Relaxed structures: GaAl3SbAs3

A uniaxial stress strained GaAl3SbAs3 along [1-100]. Positive strain is tensile. Indices refer to the conventional cell of the ordered crystal (R3m). The atoms and the rest of the lattice relaxed, so that the only stress is the imposed one.

GaAl3SbAs3 (R3m), relaxed in SCAN+rVV10 (VASP):
{"group": "R3m", "cell": {"a": 4.082, "c": 40.059}, "sites": [["Al", "3a", 0, 0, 0.2486], ["Al", "3a", 0, 0, 0.501], ["Al", "3a", 0, 0, 0.9961], ["As", "3a", 0, 0, 0.31], ["As", "3a", 0, 0, 0.5624], ["As", "3a", 0, 0, 0.8152], ["Ga", "3a", 0, 0, 0.7542], ["Sb", "3a", 0, 0, 0.0624]]}

GaAl3SbAs3 (R3m), relaxed in HSE06 (our DFT code):
{"group": "R3m", "cell": {"a": 4.1, "c": 40.209}, "sites": [["Al", "3a", 0, 0, 0.2487], ["Al", "3a", 0, 0, 0.5011], ["Al", "3a", 0, 0, 0.9961], ["As", "3a", 0, 0, 0.31], ["As", "3a", 0, 0, 0.5625], ["As", "3a", 0, 0, 0.8152], ["Ga", "3a", 0, 0, 0.7541], ["Sb", "3a", 0, 0, 0.0623]]}

GaAl3SbAs3 (R3m), relaxed in LDA (CP2K):
{"group": "R3m", "cell": {"a": 4.061, "c": 39.779}, "sites": [["Al", "3a", 0, 0, 0.2487], ["Al", "3a", 0, 0, 0.501], ["Al", "3a", 0, 0, 0.9963], ["As", "3a", 0, 0, 0.3101], ["As", "3a", 0, 0, 0.5625], ["As", "3a", 0, 0, 0.8151], ["Ga", "3a", 0, 0, 0.7539], ["Sb", "3a", 0, 0, 0.0624]]}

GaAl3SbAs3 (R3m), -1.2% uniaxial strain along [1-100], relaxed in r2SCAN (our DFT code):
{"group": "Cm", "cell": {"a": 7.01, "b": 4.112, "c": 13.63, "beta": 100.16}, "sites": [["Al", "2a", 0.0009, 0.5, 0.5033], ["Al", "2a", 0.2482, 0, 0.746], ["Al", "2a", 0.4956, 0.5, 0.9886], ["As", "2a", 0.063, 0.5, 0.6872], ["As", "2a", 0.3104, 0, 0.9298], ["As", "2a", 0.316, 0.5, 0.4453], ["Ga", "2a", 0.2532, 0.5, 0.2627], ["Sb", "2a", 0.0627, 0, 0.1871]]}

GaAl3SbAs3 (R3m), -1.2% uniaxial strain along [1-100], relaxed in PBEsol (our DFT code):
{"group": "Cm", "cell": {"a": 7.002, "b": 4.108, "c": 13.607, "beta": 100.18}, "sites": [["Al", "2a", 0.0009, 0.5, 0.5032], ["Al", "2a", 0.2482, 0, 0.746], ["Al", "2a", 0.4955, 0.5, 0.9887], ["As", "2a", 0.0631, 0.5, 0.6872], ["As", "2a", 0.3105, 0, 0.93], ["As", "2a", 0.3161, 0.5, 0.4452], ["Ga", "2a", 0.2531, 0.5, 0.2626], ["Sb", "2a", 0.0626, 0, 0.187]]}

GaAl3SbAs3 (R3m), -1.2% uniaxial strain along [1-100], relaxed in SCAN+rVV10 (VASP):
{"group": "Cm", "cell": {"a": 6.985, "b": 4.098, "c": 13.592, "beta": 100.17}, "sites": [["Al", "2a", 0.0044, 0, 0.0114], ["Al", "2a", 0.2517, 0.5, 0.2539], ["Al", "2a", 0.499, 0, 0.4967], ["As", "2a", 0.1838, 0, 0.5547], ["As", "2a", 0.1895, 0.5, 0.0702], ["As", "2a", 0.4369, 0, 0.3129], ["Ga", "2a", 0.247, 0, 0.7372], ["Sb", "2a", 0.4376, 0.5, 0.813]]}

GaAl3SbAs3 (R3m), -1.2% uniaxial strain along [1-100], relaxed in HSE06 (our DFT code):
{"group": "Cm", "cell": {"a": 7.016, "b": 4.115, "c": 13.643, "beta": 100.15}, "sites": [["Al", "2a", 0.0009, 0.5, 0.5035], ["Al", "2a", 0.2483, 0, 0.7462], ["Al", "2a", 0.4956, 0.5, 0.9887], ["As", "2a", 0.0631, 0.5, 0.6873], ["As", "2a", 0.3105, 0, 0.9299], ["As", "2a", 0.316, 0.5, 0.4454], ["Ga", "2a", 0.2531, 0.5, 0.2625], ["Sb", "2a", 0.0626, 0, 0.1867]]}

GaAl3SbAs3 (R3m), -2.4% uniaxial strain along [1-100], relaxed in r2SCAN (our DFT code):
{"group": "Cm", "cell": {"a": 6.925, "b": 4.129, "c": 13.661, "beta": 100.34}, "sites": [["Al", "2a", 0.0008, 0.5, 0.5035], ["Al", "2a", 0.2478, 0, 0.7462], ["Al", "2a", 0.495, 0.5, 0.9888], ["As", "2a", 0.0637, 0.5, 0.687], ["As", "2a", 0.3109, 0, 0.9296], ["As", "2a", 0.317, 0.5, 0.4452], ["Ga", "2a", 0.2521, 0.5, 0.263], ["Sb", "2a", 0.0629, 0, 0.1868]]}

GaAl3SbAs3 (R3m), -2.4% uniaxial strain along [1-100], relaxed in PBEsol (our DFT code):
{"group": "Cm", "cell": {"a": 6.917, "b": 4.126, "c": 13.641, "beta": 100.37}, "sites": [["Al", "2a", 0.0051, 0, 0.0111], ["Al", "2a", 0.2523, 0.5, 0.2538], ["Al", "2a", 0.4992, 0, 0.4966], ["As", "2a", 0.1828, 0, 0.555], ["As", "2a", 0.189, 0.5, 0.0702], ["As", "2a", 0.4362, 0, 0.313], ["Ga", "2a", 0.2481, 0, 0.7371], ["Sb", "2a", 0.4372, 0.5, 0.8132]]}

GaAl3SbAs3 (R3m), -2.4% uniaxial strain along [1-100], relaxed in SCAN+rVV10 (VASP):
{"group": "Cm", "cell": {"a": 6.901, "b": 4.117, "c": 13.626, "beta": 100.35}, "sites": [["Al", "2a", 0.0008, 0.5, 0.5034], ["Al", "2a", 0.2476, 0, 0.7463], ["Al", "2a", 0.4948, 0.5, 0.9888], ["As", "2a", 0.0636, 0.5, 0.687], ["As", "2a", 0.3108, 0, 0.9297], ["As", "2a", 0.3172, 0.5, 0.4451], ["Ga", "2a", 0.2522, 0.5, 0.2628], ["Sb", "2a", 0.0631, 0, 0.1868]]}

GaAl3SbAs3 (R3m), -2.4% uniaxial strain along [1-100], relaxed in HSE06 (our DFT code):
{"group": "Cm", "cell": {"a": 6.931, "b": 4.132, "c": 13.675, "beta": 100.33}, "sites": [["Al", "2a", 0.0008, 0.5, 0.5037], ["Al", "2a", 0.2478, 0, 0.7463], ["Al", "2a", 0.495, 0.5, 0.9888], ["As", "2a", 0.0637, 0.5, 0.6871], ["As", "2a", 0.311, 0, 0.9296], ["As", "2a", 0.317, 0.5, 0.4452], ["Ga", "2a", 0.252, 0.5, 0.2627], ["Sb", "2a", 0.0628, 0, 0.1865]]}

GaAl3SbAs3 (R3m), -3.6% uniaxial strain along [1-100], relaxed in r2SCAN (our DFT code):
{"group": "Cm", "cell": {"a": 6.84, "b": 4.148, "c": 13.692, "beta": 100.56}, "sites": [["Al", "2a", 0.0006, 0.5, 0.5037], ["Al", "2a", 0.2473, 0, 0.7464], ["Al", "2a", 0.4942, 0.5, 0.9889], ["As", "2a", 0.0644, 0.5, 0.6868], ["As", "2a", 0.3114, 0, 0.9294], ["As", "2a", 0.3181, 0.5, 0.445], ["Ga", "2a", 0.2509, 0.5, 0.2632], ["Sb", "2a", 0.0631, 0, 0.1866]]}

GaAl3SbAs3 (R3m), -3.6% uniaxial strain along [1-100], relaxed in PBEsol (our DFT code):
{"group": "Cm", "cell": {"a": 6.832, "b": 4.146, "c": 13.672, "beta": 100.61}, "sites": [["Al", "2a", 0.0007, 0.5, 0.5036], ["Al", "2a", 0.2472, 0, 0.7464], ["Al", "2a", 0.4941, 0.5, 0.9891], ["As", "2a", 0.0646, 0.5, 0.6868], ["As", "2a", 0.3115, 0, 0.9296], ["As", "2a", 0.3184, 0.5, 0.4448], ["Ga", "2a", 0.2507, 0.5, 0.2631], ["Sb", "2a", 0.0629, 0, 0.1865]]}

GaAl3SbAs3 (R3m), -3.6% uniaxial strain along [1-100], relaxed in SCAN+rVV10 (VASP):
{"group": "Cm", "cell": {"a": 6.816, "b": 4.136, "c": 13.659, "beta": 100.58}, "sites": [["Al", "2a", 0.0008, 0.5, 0.5036], ["Al", "2a", 0.2472, 0, 0.7464], ["Al", "2a", 0.4941, 0.5, 0.9889], ["As", "2a", 0.0645, 0.5, 0.6868], ["As", "2a", 0.3114, 0, 0.9294], ["As", "2a", 0.3185, 0.5, 0.445], ["Ga", "2a", 0.2506, 0.5, 0.2632], ["Sb", "2a", 0.0629, 0, 0.1866]]}

GaAl3SbAs3 (R3m), -3.6% uniaxial strain along [1-100], relaxed in HSE06 (our DFT code):
{"group": "Cm", "cell": {"a": 6.845, "b": 4.151, "c": 13.706, "beta": 100.53}, "sites": [["Al", "2a", 0.0006, 0.5, 0.5039], ["Al", "2a", 0.2473, 0, 0.7465], ["Al", "2a", 0.4943, 0.5, 0.989], ["As", "2a", 0.0644, 0.5, 0.6869], ["As", "2a", 0.3115, 0, 0.9294], ["As", "2a", 0.3181, 0.5, 0.445], ["Ga", "2a", 0.2508, 0.5, 0.263], ["Sb", "2a", 0.063, 0, 0.1863]]}

GaAl3SbAs3 (R3m), -3.6% uniaxial strain along [1-100], relaxed in LDA (CP2K):
{"group": "Cm", "cell": {"a": 6.781, "b": 4.114, "c": 13.561, "beta": 100.57}, "sites": [["Al", "2a", 0.0006, 0.5, 0.5035], ["Al", "2a", 0.2471, 0, 0.7465], ["Al", "2a", 0.4941, 0.5, 0.9894], ["As", "2a", 0.0644, 0.5, 0.6868], ["As", "2a", 0.3113, 0, 0.9297], ["As", "2a", 0.3183, 0.5, 0.4448], ["Ga", "2a", 0.2509, 0.5, 0.2626], ["Sb", "2a", 0.0633, 0, 0.1866]]}

GaAl3SbAs3 (R3m), -3.6% uniaxial strain along [1-100], other dimensions held, relaxed in r2SCAN (our DFT code):
{"group": "Cm", "cell": {"a": 6.84, "b": 4.096, "c": 13.583, "beta": 99.66}, "sites": [["Al", "2a", 0.0065, 0, 0.011], ["Al", "2a", 0.2529, 0.5, 0.2536], ["Al", "2a", 0.4995, 0, 0.4963], ["As", "2a", 0.1819, 0, 0.555], ["As", "2a", 0.1893, 0.5, 0.0707], ["As", "2a", 0.4358, 0, 0.3133], ["Ga", "2a", 0.2482, 0, 0.7365], ["Sb", "2a", 0.4359, 0.5, 0.8137]]}

GaAl3SbAs3 (R3m), -3.6% uniaxial strain along [1-100], other dimensions held, relaxed in PBEsol (our DFT code):
{"group": "Cm", "cell": {"a": 6.832, "b": 4.092, "c": 13.558, "beta": 99.67}, "sites": [["Al", "2a", 0.0067, 0, 0.0109], ["Al", "2a", 0.2531, 0.5, 0.2535], ["Al", "2a", 0.4995, 0, 0.4963], ["As", "2a", 0.1818, 0, 0.5551], ["As", "2a", 0.1893, 0.5, 0.0705], ["As", "2a", 0.4356, 0, 0.3132], ["Ga", "2a", 0.2482, 0, 0.7366], ["Sb", "2a", 0.4358, 0.5, 0.8138]]}

GaAl3SbAs3 (R3m), -3.6% uniaxial strain along [1-100], other dimensions held, relaxed in SCAN+rVV10 (VASP):
{"group": "Cm", "cell": {"a": 6.816, "b": 4.082, "c": 13.545, "beta": 99.66}, "sites": [["Al", "2a", 0.0069, 0, 0.011], ["Al", "2a", 0.2531, 0.5, 0.2535], ["Al", "2a", 0.4994, 0, 0.4963], ["As", "2a", 0.1818, 0, 0.555], ["As", "2a", 0.1896, 0.5, 0.0707], ["As", "2a", 0.4359, 0, 0.3133], ["Ga", "2a", 0.2478, 0, 0.7365], ["Sb", "2a", 0.4355, 0.5, 0.8137]]}

GaAl3SbAs3 (R3m), -3.6% uniaxial strain along [1-100], other dimensions held, relaxed in HSE06 (our DFT code):
{"group": "Cm", "cell": {"a": 6.845, "b": 4.1, "c": 13.596, "beta": 99.66}, "sites": [["Al", "2a", 0.0064, 0, 0.011], ["Al", "2a", 0.2529, 0.5, 0.2535], ["Al", "2a", 0.4995, 0, 0.4961], ["As", "2a", 0.182, 0, 0.5549], ["As", "2a", 0.1891, 0.5, 0.0706], ["As", "2a", 0.4357, 0, 0.3131], ["Ga", "2a", 0.2483, 0, 0.7368], ["Sb", "2a", 0.4361, 0.5, 0.814]]}
